Relaxed structures: TiNb2Ru3

In TiNb2Ru3, one Ti atom in 4 was replaced by Mn, Zr or Ta. All runs used one cell of 24 atoms, in which the atoms and the lattice relaxed.

TiNb2Ru3 (P4/mmm), relaxed in r2SCAN+rVV10:
{"group": "P4/mmm", "cell": {"a": 3.061, "c": 9.712}, "sites": [["Nb", "2g", 0, 0, 0.3279], ["Ru", "1d", 0.5, 0.5, 0.5], ["Ru", "2h", 0.5, 0.5, 0.1551], ["Ti", "1a", 0, 0, 0]]}

TiNb2Ru3 (P4/mmm), relaxed in HSE06:
{"group": "P4/mmm", "cell": {"a": 3.064, "c": 9.628}, "sites": [["Nb", "2g", 0, 0, 0.3285], ["Ru", "1d", 0.5, 0.5, 0.5], ["Ru", "2h", 0.5, 0.5, 0.1554], ["Ti", "1a", 0, 0, 0]]}

TiNb2Ru3 (P4/mmm), relaxed in HSEsol:
{"group": "P4/mmm", "cell": {"a": 3.043, "c": 9.569}, "sites": [["Nb", "2g", 0, 0, 0.3283], ["Ru", "1d", 0.5, 0.5, 0.5], ["Ru", "2h", 0.5, 0.5, 0.1551], ["Ti", "1a", 0, 0, 0]]}

Mn substituting for Ti in TiNb2Ru3 (P4/mmm), 1 in 4, spin-polarized, relaxed in r2SCAN:
{"group": "I4/mmm", "cell": {"a": 6.206, "c": 19.043}, "sites": [["Mn", "2a", 0, 0, 0], ["Nb", "4e", 0, 0, 0.1618], ["Nb", "4e", 0, 0, 0.3351], ["Nb", "8g", 0, 0.5, 0.1641], ["Ru", "8f", 0.25, 0.25, 0.25], ["Ru", "16m", 0.247, 0.247, 0.4199], ["Ti", "2b", 0, 0, 0.5], ["Ti", "4c", 0, 0.5, 0]]}

Mn substituting for Ti in TiNb2Ru3 (P4/mmm), 1 in 4, spin-polarized, relaxed in PBEsol:
{"group": "I4/mmm", "cell": {"a": 6.153, "c": 18.955}, "sites": [["Mn", "2a", 0, 0, 0], ["Nb", "4e", 0, 0, 0.1611], ["Nb", "4e", 0, 0, 0.3351], ["Nb", "8g", 0, 0.5, 0.1639], ["Ru", "8f", 0.25, 0.25, 0.25], ["Ru", "16m", 0.2473, 0.2473, 0.4207], ["Ti", "2b", 0, 0, 0.5], ["Ti", "4c", 0, 0.5, 0]]}

Mn substituting for Ti in TiNb2Ru3 (P4/mmm), 1 in 4, spin-polarized, relaxed in r2SCAN+rVV10:
{"group": "I4/mmm", "cell": {"a": 6.189, "c": 18.991}, "sites": [["Mn", "2a", 0, 0, 0], ["Nb", "4e", 0, 0, 0.1617], ["Nb", "4e", 0, 0, 0.3351], ["Nb", "8g", 0, 0.5, 0.1641], ["Ru", "8f", 0.25, 0.25, 0.25], ["Ru", "16m", 0.2471, 0.2471, 0.42], ["Ti", "2b", 0, 0, 0.5], ["Ti", "4c", 0, 0.5, 0]]}

Zr substituting for Ti in TiNb2Ru3 (P4/mmm), 1 in 4, relaxed in r2SCAN:
{"group": "I4/mmm", "cell": {"a": 6.182, "c": 19.509}, "sites": [["Nb", "4e", 0, 0, 0.1653], ["Nb", "4e", 0, 0, 0.3353], ["Nb", "8g", 0, 0.5, 0.1647], ["Ru", "8f", 0.25, 0.25, 0.25], ["Ru", "16m", 0.2459, 0.2459, 0.4203], ["Ti", "2b", 0, 0, 0.5], ["Ti", "4c", 0, 0.5, 0], ["Zr", "2a", 0, 0, 0]]}

Zr substituting for Ti in TiNb2Ru3 (P4/mmm), 1 in 4, relaxed in PBEsol:
{"group": "I4/mmm", "cell": {"a": 6.131, "c": 19.461}, "sites": [["Nb", "4e", 0, 0, 0.165], ["Nb", "4e", 0, 0, 0.3354], ["Nb", "8g", 0, 0.5, 0.1646], ["Ru", "8f", 0.25, 0.25, 0.25], ["Ru", "16m", 0.2459, 0.2459, 0.4205], ["Ti", "2b", 0, 0, 0.5], ["Ti", "4c", 0, 0.5, 0], ["Zr", "2a", 0, 0, 0]]}

Zr substituting for Ti in TiNb2Ru3 (P4/mmm), 1 in 4, relaxed in r2SCAN+rVV10:
{"group": "I4/mmm", "cell": {"a": 6.167, "c": 19.451}, "sites": [["Nb", "4e", 0, 0, 0.1653], ["Nb", "4e", 0, 0, 0.3353], ["Nb", "8g", 0, 0.5, 0.1647], ["Ru", "8f", 0.25, 0.25, 0.25], ["Ru", "16m", 0.2459, 0.2459, 0.4203], ["Ti", "2b", 0, 0, 0.5], ["Ti", "4c", 0, 0.5, 0], ["Zr", "2a", 0, 0, 0]]}

Ta substituting for Ti in TiNb2Ru3 (P4/mmm), 1 in 4, relaxed in r2SCAN:
{"group": "I4/mmm", "cell": {"a": 6.123, "c": 19.739}, "sites": [["Nb", "4e", 0, 0, 0.1646], ["Nb", "4e", 0, 0, 0.335], ["Nb", "8g", 0, 0.5, 0.1646], ["Ru", "8f", 0.25, 0.25, 0.25], ["Ru", "16m", 0.2486, 0.2486, 0.4226], ["Ta", "2a", 0, 0, 0], ["Ti", "2b", 0, 0, 0.5], ["Ti", "4c", 0, 0.5, 0]]}

Ta substituting for Ti in TiNb2Ru3 (P4/mmm), 1 in 4, relaxed in PBEsol:
{"group": "I4/mmm", "cell": {"a": 6.082, "c": 19.638}, "sites": [["Nb", "4e", 0, 0, 0.1644], ["Nb", "4e", 0, 0, 0.335], ["Nb", "8g", 0, 0.5, 0.1645], ["Ru", "8f", 0.25, 0.25, 0.25], ["Ru", "16m", 0.2482, 0.2482, 0.4226], ["Ta", "2a", 0, 0, 0], ["Ti", "2b", 0, 0, 0.5], ["Ti", "4c", 0, 0.5, 0]]}

Ta substituting for Ti in TiNb2Ru3 (P4/mmm), 1 in 4, relaxed in r2SCAN+rVV10:
{"group": "I4/mmm", "cell": {"a": 6.108, "c": 19.679}, "sites": [["Nb", "4e", 0, 0, 0.1645], ["Nb", "4e", 0, 0, 0.335], ["Nb", "8g", 0, 0.5, 0.1646], ["Ru", "8f", 0.25, 0.25, 0.25], ["Ru", "16m", 0.2485, 0.2485, 0.4226], ["Ta", "2a", 0, 0, 0], ["Ti", "2b", 0, 0, 0.5], ["Ti", "4c", 0, 0.5, 0]]}

Ta substituting for Ti in TiNb2Ru3 (P4/mmm), 1 in 4, relaxed in HSE06:
{"group": "I4/mmm", "cell": {"a": 6.108, "c": 19.564}, "sites": [["Nb", "4e", 0, 0, 0.1651], ["Nb", "4e", 0, 0, 0.3347], ["Nb", "8g", 0, 0.5, 0.1649], ["Ru", "8f", 0.25, 0.25, 0.25], ["Ru", "16m", 0.2485, 0.2485, 0.4227], ["Ta", "2a", 0, 0, 0], ["Ti", "2b", 0, 0, 0.5], ["Ti", "4c", 0, 0.5, 0]]}

Ta substituting for Ti in TiNb2Ru3 (P4/mmm), 1 in 4, relaxed in HSEsol:
{"group": "I4/mmm", "cell": {"a": 6.066, "c": 19.444}, "sites": [["Nb", "4e", 0, 0, 0.165], ["Nb", "4e", 0, 0, 0.3348], ["Nb", "8g", 0, 0.5, 0.1649], ["Ru", "8f", 0.25, 0.25, 0.25], ["Ru", "16m", 0.2484, 0.2484, 0.4228], ["Ta", "2a", 0, 0, 0], ["Ti", "2b", 0, 0, 0.5], ["Ti", "4c", 0, 0.5, 0]]}
